Relaxed structures: ZrNi2Si2

In ZrNi2Si2, one Ni atom in 10 was replaced by Fe, Co or Cu. All runs used one cell of 25 atoms, in which the atoms and the lattice relaxed.

ZrNi2Si2 (I4/mmm), relaxed in HSE12s:
{"group": "I4/mmm", "cell": {"a": 3.757, "c": 9.502}, "sites": [["Ni", "4d", 0, 0.5, 0.25], ["Si", "4e", 0, 0, 0.3776], ["Zr", "2a", 0, 0, 0]]}

Fe substituting for Ni in ZrNi2Si2 (I4/mmm), 1 in 10, relaxed in r2SCAN:
{"group": "I-4", "cell": {"a": 8.373, "c": 9.658}, "sites": [["Fe", "2d", 0, 0.5, 0.75], ["Ni", "2c", 0, 0.5, 0.25], ["Ni", "8g", 0.0971, 0.8013, 0.2491], ["Ni", "8g", 0.1008, 0.7989, 0.7499], ["Si", "4e", 0, 0, 0.3804], ["Si", "8g", 0.0996, 0.2996, 0.8787], ["Si", "8g", 0.1012, 0.3011, 0.1204], ["Zr", "2a", 0, 0, 0], ["Zr", "8g", 0.0989, 0.3018, 0.5036]]}

Fe substituting for Ni in ZrNi2Si2 (I4/mmm), 1 in 10, relaxed in PBEsol:
{"group": "I-4", "cell": {"a": 8.33, "c": 9.649}, "sites": [["Fe", "2d", 0, 0.5, 0.75], ["Ni", "2c", 0, 0.5, 0.25], ["Ni", "8g", 0.0973, 0.8012, 0.249], ["Ni", "8g", 0.1009, 0.7991, 0.7499], ["Si", "4e", 0, 0, 0.3807], ["Si", "8g", 0.0994, 0.2998, 0.8792], ["Si", "8g", 0.1013, 0.3011, 0.1198], ["Zr", "2a", 0, 0, 0], ["Zr", "8g", 0.099, 0.3016, 0.5033]]}

Fe substituting for Ni in ZrNi2Si2 (I4/mmm), 1 in 10, relaxed in r2SCAN+rVV10:
{"group": "I-4", "cell": {"a": 8.352, "c": 9.644}, "sites": [["Fe", "2d", 0, 0.5, 0.75], ["Ni", "2c", 0, 0.5, 0.25], ["Ni", "8g", 0.0972, 0.8013, 0.2491], ["Ni", "8g", 0.1009, 0.799, 0.7499], ["Si", "4e", 0, 0, 0.3805], ["Si", "8g", 0.0996, 0.2996, 0.8789], ["Si", "8g", 0.1012, 0.3011, 0.1203], ["Zr", "2a", 0, 0, 0], ["Zr", "8g", 0.0989, 0.3018, 0.5035]]}

Fe substituting for Ni in ZrNi2Si2 (I4/mmm), 1 in 10, relaxed in HSE06:
{"group": "I-4", "cell": {"a": 8.376, "c": 9.595}, "sites": [["Fe", "2d", 0, 0.5, 0.75], ["Ni", "2c", 0, 0.5, 0.25], ["Ni", "8g", 0.096, 0.8021, 0.2491], ["Ni", "8g", 0.1005, 0.7976, 0.7498], ["Si", "4e", 0, 0, 0.3799], ["Si", "8g", 0.1, 0.299, 0.8784], ["Si", "8g", 0.1017, 0.3013, 0.1217], ["Zr", "2a", 0, 0, 0], ["Zr", "8g", 0.0984, 0.3027, 0.5043]]}

Fe substituting for Ni in ZrNi2Si2 (I4/mmm), 1 in 10, relaxed in HSE12s:
{"group": "I-4", "cell": {"a": 8.378, "c": 9.538}, "sites": [["Fe", "2d", 0, 0.5, 0.75], ["Ni", "2c", 0, 0.5, 0.25], ["Ni", "8g", 0.0957, 0.8019, 0.2495], ["Ni", "8g", 0.0997, 0.7969, 0.7495], ["Si", "4e", 0, 0, 0.3789], ["Si", "8g", 0.101, 0.2975, 0.8787], ["Si", "8g", 0.1019, 0.3006, 0.1234], ["Zr", "2a", 0, 0, 0], ["Zr", "8g", 0.098, 0.3033, 0.5039]]}

Co substituting for Ni in ZrNi2Si2 (I4/mmm), 1 in 10, spin-polarized, relaxed in r2SCAN:
{"group": "I-4", "cell": {"a": 8.376, "c": 9.664}, "sites": [["Co", "2d", 0, 0.5, 0.75], ["Ni", "2c", 0, 0.5, 0.25], ["Ni", "8g", 0.0989, 0.8009, 0.2496], ["Ni", "8g", 0.1009, 0.8, 0.7498], ["Si", "4e", 0, 0, 0.3801], ["Si", "8g", 0.0997, 0.2996, 0.8796], ["Si", "8g", 0.1005, 0.3006, 0.1207], ["Zr", "2a", 0, 0, 0], ["Zr", "8g", 0.0995, 0.3009, 0.5012]]}

Co substituting for Ni in ZrNi2Si2 (I4/mmm), 1 in 10, spin-polarized, relaxed in PBEsol:
{"group": "I-4", "cell": {"a": 8.336, "c": 9.632}, "sites": [["Co", "2d", 0, 0.5, 0.75], ["Ni", "2c", 0, 0.5, 0.25], ["Ni", "8g", 0.0987, 0.8007, 0.2492], ["Ni", "8g", 0.1001, 0.799, 0.75], ["Si", "4e", 0, 0, 0.3802], ["Si", "8g", 0.0995, 0.3006, 0.8794], ["Si", "8g", 0.1008, 0.3006, 0.12], ["Zr", "2a", 0, 0, 0], ["Zr", "8g", 0.0995, 0.3006, 0.5015]]}

Co substituting for Ni in ZrNi2Si2 (I4/mmm), 1 in 10, spin-polarized, relaxed in r2SCAN+rVV10:
{"group": "I-4", "cell": {"a": 8.353, "c": 9.651}, "sites": [["Co", "2d", 0, 0.5, 0.75], ["Ni", "2c", 0, 0.5, 0.25], ["Ni", "8g", 0.0989, 0.8008, 0.2497], ["Ni", "8g", 0.1009, 0.8, 0.7498], ["Si", "4e", 0, 0, 0.3802], ["Si", "8g", 0.0997, 0.2996, 0.8796], ["Si", "8g", 0.1004, 0.3006, 0.1205], ["Zr", "2a", 0, 0, 0], ["Zr", "8g", 0.0995, 0.3009, 0.5013]]}

Co substituting for Ni in ZrNi2Si2 (I4/mmm), 1 in 10, spin-polarized, relaxed in HSE06 (doubtful):
{"group": "I-4", "cell": {"a": 8.39, "c": 9.609}, "sites": [["Co", "2d", 0, 0.5, 0.75], ["Ni", "2c", 0, 0.5, 0.25], ["Ni", "8g", 0.0989, 0.8015, 0.2502], ["Ni", "8g", 0.1018, 0.8004, 0.7493], ["Si", "4e", 0, 0, 0.3794], ["Si", "8g", 0.1002, 0.3008, 0.1222], ["Si", "8g", 0.1003, 0.2976, 0.8799], ["Zr", "2a", 0, 0, 0], ["Zr", "8g", 0.0993, 0.3015, 0.501]]}

Co substituting for Ni in ZrNi2Si2 (I4/mmm), 1 in 10, spin-polarized, relaxed in HSE12s (doubtful):
{"group": "I-4", "cell": {"a": 8.374, "c": 9.714}, "sites": [["Co", "2d", 0, 0.5, 0.75], ["Ni", "2c", 0, 0.5, 0.25], ["Ni", "8g", 0.1005, 0.7996, 0.2509], ["Ni", "8g", 0.1012, 0.8024, 0.7493], ["Si", "4e", 0, 0, 0.3812], ["Si", "8g", 0.0999, 0.2994, 0.8798], ["Si", "8g", 0.1007, 0.2972, 0.1185], ["Zr", "2a", 0, 0, 0], ["Zr", "8g", 0.099, 0.3016, 0.5004]]}

Cu substituting for Ni in ZrNi2Si2 (I4/mmm), 1 in 10, relaxed in r2SCAN:
{"group": "I-4", "cell": {"a": 8.383, "c": 9.693}, "sites": [["Cu", "2d", 0, 0.5, 0.75], ["Ni", "2c", 0, 0.5, 0.25], ["Ni", "8g", 0.0998, 0.7992, 0.7491], ["Ni", "8g", 0.1001, 0.8003, 0.2511], ["Si", "4e", 0, 0, 0.3798], ["Si", "8g", 0.1001, 0.2993, 0.122], ["Si", "8g", 0.1017, 0.2959, 0.8825], ["Zr", "2a", 0, 0, 0], ["Zr", "8g", 0.0997, 0.3004, 0.4987]]}

Cu substituting for Ni in ZrNi2Si2 (I4/mmm), 1 in 10, relaxed in PBEsol:
{"group": "I-4", "cell": {"a": 8.335, "c": 9.689}, "sites": [["Cu", "2d", 0, 0.5, 0.75], ["Ni", "2c", 0, 0.5, 0.25], ["Ni", "8g", 0.0998, 0.7993, 0.7491], ["Ni", "8g", 0.1001, 0.8002, 0.2511], ["Si", "4e", 0, 0, 0.3803], ["Si", "8g", 0.1, 0.2993, 0.1214], ["Si", "8g", 0.1016, 0.296, 0.8829], ["Zr", "2a", 0, 0, 0], ["Zr", "8g", 0.0998, 0.3004, 0.4987]]}

Cu substituting for Ni in ZrNi2Si2 (I4/mmm), 1 in 10, relaxed in r2SCAN+rVV10:
{"group": "I-4", "cell": {"a": 8.361, "c": 9.678}, "sites": [["Cu", "2d", 0, 0.5, 0.75], ["Ni", "2c", 0, 0.5, 0.25], ["Ni", "8g", 0.0998, 0.7993, 0.7491], ["Ni", "8g", 0.1001, 0.8003, 0.251], ["Si", "4e", 0, 0, 0.3799], ["Si", "8g", 0.1001, 0.2993, 0.1219], ["Si", "8g", 0.1016, 0.296, 0.8825], ["Zr", "2a", 0, 0, 0], ["Zr", "8g", 0.0997, 0.3004, 0.4988]]}

Cu substituting for Ni in ZrNi2Si2 (I4/mmm), 1 in 10, relaxed in HSE06:
{"group": "I-4", "cell": {"a": 8.397, "c": 9.624}, "sites": [["Cu", "2d", 0, 0.5, 0.75], ["Ni", "2c", 0, 0.5, 0.25], ["Ni", "8g", 0.0997, 0.7985, 0.7488], ["Ni", "8g", 0.0998, 0.8005, 0.2512], ["Si", "4e", 0, 0, 0.379], ["Si", "8g", 0.1003, 0.2991, 0.1235], ["Si", "8g", 0.1022, 0.2948, 0.8826], ["Zr", "2a", 0, 0, 0], ["Zr", "8g", 0.0997, 0.3005, 0.4985]]}

Cu substituting for Ni in ZrNi2Si2 (I4/mmm), 1 in 10, relaxed in HSE12s:
{"group": "I-4", "cell": {"a": 8.4, "c": 9.563}, "sites": [["Cu", "2d", 0, 0.5, 0.75], ["Ni", "2c", 0, 0.5, 0.25], ["Ni", "8g", 0.0991, 0.7978, 0.7487], ["Ni", "8g", 0.0996, 0.8005, 0.2512], ["Si", "4e", 0, 0, 0.378], ["Si", "8g", 0.1005, 0.2989, 0.1247], ["Si", "8g", 0.1026, 0.2942, 0.8823], ["Zr", "2a", 0, 0, 0], ["Zr", "8g", 0.0995, 0.3006, 0.4984]]}
